Relaxed structures: BaSr2CaTe4

In BaSr2CaTe4, every Te atom was replaced by S or Se. Each began in the structure of BaSr2CaTe4, and the atoms and the lattice relaxed within its symmetry.

BaSr2CaTe4 (P2/m), relaxed in r2SCAN:
{"group": "P2/m", "cell": {"a": 8.236, "b": 4.757, "c": 8.242, "beta": 109.44}, "sites": [["Ba", "1a", 0, 0, 0], ["Ca", "1f", 0, 0.5, 0.5], ["Sr", "1e", 0.5, 0.5, 0], ["Sr", "1g", 0.5, 0, 0.5], ["Te", "2m", 0.2461, 0, 0.7375], ["Te", "2n", 0.2546, 0.5, 0.2631]]}

BaSr2CaS4 (P2/m), relaxed in PBEsol:
{"group": "P2/m", "cell": {"a": 7.335, "b": 4.236, "c": 7.347, "beta": 109.41}, "sites": [["Ba", "1a", 0, 0, 0], ["Ca", "1f", 0, 0.5, 0.5], ["S", "2m", 0.2463, 0, 0.7372], ["S", "2n", 0.255, 0.5, 0.2643], ["Sr", "1e", 0.5, 0.5, 0], ["Sr", "1g", 0.5, 0, 0.5]]}

BaSr2CaSe4 (P2/m), relaxed in r2SCAN:
{"group": "P2/m", "cell": {"a": 7.71, "b": 4.452, "c": 7.719, "beta": 109.42}, "sites": [["Ba", "1a", 0, 0, 0], ["Ca", "1f", 0, 0.5, 0.5], ["Se", "2m", 0.2464, 0, 0.7373], ["Se", "2n", 0.2551, 0.5, 0.2639], ["Sr", "1e", 0.5, 0.5, 0], ["Sr", "1g", 0.5, 0, 0.5]]}

BaSr2CaSe4 (P2/m), relaxed in PBEsol:
{"group": "P2/m", "cell": {"a": 7.613, "b": 4.397, "c": 7.619, "beta": 109.43}, "sites": [["Ba", "1a", 0, 0, 0], ["Ca", "1f", 0, 0.5, 0.5], ["Se", "2m", 0.2462, 0, 0.7373], ["Se", "2n", 0.2548, 0.5, 0.2637], ["Sr", "1e", 0.5, 0.5, 0], ["Sr", "1g", 0.5, 0, 0.5]]}

BaSr2CaSe4 (P2/m), held on the lattice of BaSr2CaTe4, relaxed in r2SCAN:
{"group": "P2/m", "cell": {"a": 8.236, "b": 4.757, "c": 8.243, "beta": 109.44}, "sites": [["Ba", "1a", 0, 0, 0], ["Ca", "1f", 0, 0.5, 0.5], ["Se", "2m", 0.2472, 0, 0.7393], ["Se", "2n", 0.2544, 0.5, 0.2617], ["Sr", "1e", 0.5, 0.5, 0], ["Sr", "1g", 0.5, 0, 0.5]]}

BaSr2CaSe4 (P2/m), held on the lattice of BaSr2CaTe4, relaxed in PBEsol:
{"group": "P2/m", "cell": {"a": 8.111, "b": 4.686, "c": 8.115, "beta": 109.45}, "sites": [["Ba", "1a", 0, 0, 0], ["Ca", "1f", 0, 0.5, 0.5], ["Se", "2m", 0.2469, 0, 0.7393], ["Se", "2n", 0.2541, 0.5, 0.2614], ["Sr", "1e", 0.5, 0.5, 0], ["Sr", "1g", 0.5, 0, 0.5]]}
